Relaxed structures: Ti3NbPt12

One point defect at a time was put into Ti3NbPt12: Pt-on-Ti antisite (site 1 of 2); Ti vacancy (site 2 of 2); Ti-on-Pt antisite (site 2 of 5). The perfect cell has 32 atoms. Its lattice was held, and the atoms relaxed.

Ti3NbPt12 (P4/mmm), relaxed in r2SCAN:
{"group": "P4/mmm", "cell": {"a": 3.934, "c": 15.752}, "sites": [["Nb", "1b", 0, 0, 0.5], ["Pt", "1c", 0.5, 0.5, 0], ["Pt", "1d", 0.5, 0.5, 0.5], ["Pt", "2h", 0.5, 0.5, 0.249], ["Pt", "4i", 0, 0.5, 0.1244], ["Pt", "4i", 0, 0.5, 0.3736], ["Ti", "1a", 0, 0, 0], ["Ti", "2g", 0, 0, 0.2462]]}

Ti3NbPt12 (P4/mmm), relaxed in PBEsol:
{"group": "P4/mmm", "cell": {"a": 3.912, "c": 15.664}, "sites": [["Nb", "1b", 0, 0, 0.5], ["Pt", "1c", 0.5, 0.5, 0], ["Pt", "1d", 0.5, 0.5, 0.5], ["Pt", "2h", 0.5, 0.5, 0.249], ["Pt", "4i", 0, 0.5, 0.1244], ["Pt", "4i", 0, 0.5, 0.3736], ["Ti", "1a", 0, 0, 0], ["Ti", "2g", 0, 0, 0.2465]]}

A neutral Pt-on-Ti antisite (site 1 of 2) in Ti3NbPt12 (P4/mmm), 32-atom cell, relaxed in r2SCAN:
{"group": "I4/mmm", "cell": {"a": 5.563, "c": 31.504}, "sites": [["Nb", "4e", 0, 0, 0.2496], ["Pt", "2a", 0, 0, 0], ["Pt", "4c", 0, 0.5, 0], ["Pt", "4d", 0, 0.5, 0.25], ["Pt", "8g", 0, 0.5, 0.1255], ["Pt", "16m", 0.2474, 0.2474, 0.4361], ["Pt", "16m", 0.2499, 0.2499, 0.1876], ["Ti", "2b", 0, 0, 0.5], ["Ti", "4e", 0, 0, 0.1229], ["Ti", "4e", 0, 0, 0.38]]}

A neutral Pt-on-Ti antisite (site 1 of 2) in Ti3NbPt12 (P4/mmm), 32-atom cell, relaxed in PBEsol:
{"group": "I4/mmm", "cell": {"a": 5.533, "c": 31.328}, "sites": [["Nb", "4e", 0, 0, 0.2497], ["Pt", "2a", 0, 0, 0], ["Pt", "4c", 0, 0.5, 0], ["Pt", "4d", 0, 0.5, 0.25], ["Pt", "8g", 0, 0.5, 0.1254], ["Pt", "16m", 0.2474, 0.2474, 0.4363], ["Pt", "16m", 0.2498, 0.2498, 0.1875], ["Ti", "2b", 0, 0, 0.5], ["Ti", "4e", 0, 0, 0.1229], ["Ti", "4e", 0, 0, 0.3795]]}

A neutral Ti vacancy (site 2 of 2) in Ti3NbPt12 (P4/mmm), 32-atom cell, relaxed in r2SCAN:
{"group": "I4mm", "cell": {"a": 5.563, "c": 31.504}, "sites": [["Nb", "2a", 0, 0, 0.2482], ["Nb", "2a", 0, 0, 0.745], ["Pt", "4b", 0, 0.5, 0.0002], ["Pt", "4b", 0, 0.5, 0.1245], ["Pt", "4b", 0, 0.5, 0.25], ["Pt", "4b", 0, 0.5, 0.3752], ["Pt", "8c", 0.2489, 0.2489, 0.1863], ["Pt", "8c", 0.2489, 0.2489, 0.0628], ["Pt", "8c", 0.2497, 0.2497, 0.4378], ["Pt", "8c", 0.2498, 0.2498, 0.8127], ["Ti", "2a", 0, 0, 0.0018], ["Ti", "2a", 0, 0, 0.3766], ["Ti", "2a", 0, 0, 0.5064], ["Ti", "2a", 0, 0, 0.6225], ["Ti", "2a", 0, 0, 0.8779]]}

A neutral Ti vacancy (site 2 of 2) in Ti3NbPt12 (P4/mmm), 32-atom cell, relaxed in PBEsol:
{"group": "I4mm", "cell": {"a": 5.533, "c": 31.328}, "sites": [["Nb", "2a", 0, 0, 0.2482], ["Nb", "2a", 0, 0, 0.7454], ["Pt", "4b", 0, 0.5, 0.0003], ["Pt", "4b", 0, 0.5, 0.1245], ["Pt", "4b", 0, 0.5, 0.2499], ["Pt", "4b", 0, 0.5, 0.3753], ["Pt", "8c", 0.2489, 0.2489, 0.1862], ["Pt", "8c", 0.249, 0.249, 0.0629], ["Pt", "8c", 0.2498, 0.2498, 0.4378], ["Pt", "8c", 0.2498, 0.2498, 0.8127], ["Ti", "2a", 0, 0, 0.0019], ["Ti", "2a", 0, 0, 0.3767], ["Ti", "2a", 0, 0, 0.5059], ["Ti", "2a", 0, 0, 0.6227], ["Ti", "2a", 0, 0, 0.8776]]}

A neutral Ti-on-Pt antisite (site 2 of 5) in Ti3NbPt12 (P4/mmm), 32-atom cell, relaxed in r2SCAN:
{"group": "I4/mmm", "cell": {"a": 5.563, "c": 31.504}, "sites": [["Nb", "4c", 0, 0.5, 0], ["Pt", "2a", 0, 0, 0], ["Pt", "4e", 0, 0, 0.127], ["Pt", "4e", 0, 0, 0.2498], ["Pt", "4e", 0, 0, 0.3744], ["Pt", "16m", 0.2484, 0.2484, 0.063], ["Pt", "16m", 0.2493, 0.2493, 0.312], ["Ti", "2b", 0, 0, 0.5], ["Ti", "4d", 0, 0.5, 0.25], ["Ti", "8g", 0, 0.5, 0.126]]}

A neutral Ti-on-Pt antisite (site 2 of 5) in Ti3NbPt12 (P4/mmm), 32-atom cell, relaxed in PBEsol:
{"group": "I4/mmm", "cell": {"a": 5.533, "c": 31.328}, "sites": [["Nb", "4c", 0, 0.5, 0], ["Pt", "2a", 0, 0, 0], ["Pt", "4e", 0, 0, 0.1269], ["Pt", "4e", 0, 0, 0.2498], ["Pt", "4e", 0, 0, 0.3744], ["Pt", "16m", 0.2486, 0.2486, 0.0631], ["Pt", "16m", 0.2494, 0.2494, 0.312], ["Ti", "2b", 0, 0, 0.5], ["Ti", "4d", 0, 0.5, 0.25], ["Ti", "8g", 0, 0.5, 0.126]]}
